Relaxed structures: BaTiO3

The amount of H in BaTiO3 was varied, by putting it in place of one O atom (next to 2 Ti) in cells of 30, 20 and 10 atoms. In each cell the atoms and the lattice relaxed.

H substituting for O (next to 2 Ti) in BaTiO3 (Amm2), 5.56% H, relaxed in PBEsol (Quantum ESPRESSO):
30
Lattice="-3.9995 0.0033 5.6197 -3.9995 -0.0033 -5.6197 0 -8.4262 2.8049" pbc="T T T"
O -4 -5.638 -2.857
Ba -4 -2.828 -2.833
H -4 -0.003 -2.836
O -5.963 -1.38 -1.453
O -2.036 -1.38 -1.453
Ba -4 -5.601 -0.023
Ti -5.997 -2.813 -0.016
O -4 -2.792 -0.006
Ti -2.002 -2.813 -0.016
Ba 0 0 -0.001
O -5.964 -7.049 1.352
O -2.035 -7.049 1.352
O -5.999 -4.211 1.377
O -2 -4.211 1.377
O -6.034 -1.382 1.398
O -1.965 -1.382 1.398
Ba -4 -8.425 2.764
Ti -6.001 -5.611 2.792
O -4 -5.634 2.802
Ti -1.998 -5.611 2.792
Ba -4 -2.843 2.788
Ti -5.897 0.002 2.793
O -4 0.001 2.784
Ti -2.102 0.002 2.793
O -6.036 -7.043 4.206
O -1.964 -7.043 4.206
O -6.008 -4.214 4.186
O -1.991 -4.214 4.186
Ba -4 -5.579 5.596
O -4 -2.789 5.575

H substituting for O (next to 2 Ti) in BaTiO3 (Amm2), 8.33% H, relaxed in PBEsol (Quantum ESPRESSO):
{"group": "Fmm2", "cell": {"a": 8.03, "b": 11.229, "c": 11.229}, "sites": [["Ba", "4a", 0, 0, 0.4966], ["Ba", "4a", 0, 0, 0.9994], ["Ba", "8c", 0, 0.2486, 0.248], ["H", "4a", 0, 0, 0.248], ["O", "4a", 0, 0, 0.748], ["O", "8c", 0, 0.25, 0.998], ["O", "16e", 0.247, 0.1235, 0.1245], ["O", "16e", 0.247, 0.1235, 0.3715], ["Ti", "8b", 0.25, 0.25, 0.4979], ["Ti", "8d", 0.2368, 0, 0.748]]}

H substituting for O (next to 2 Ti) in BaTiO3 (Amm2), 16.7% H, relaxed in PBEsol (Quantum ESPRESSO):
{"group": "I4/mmm", "cell": {"a": 5.611, "c": 8.138}, "sites": [["Ba", "4c", 0, 0.5, 0], ["H", "2a", 0, 0, 0], ["O", "2b", 0, 0, 0.5], ["O", "8f", 0.25, 0.25, 0.25], ["Ti", "4e", 0, 0, 0.2657]]}
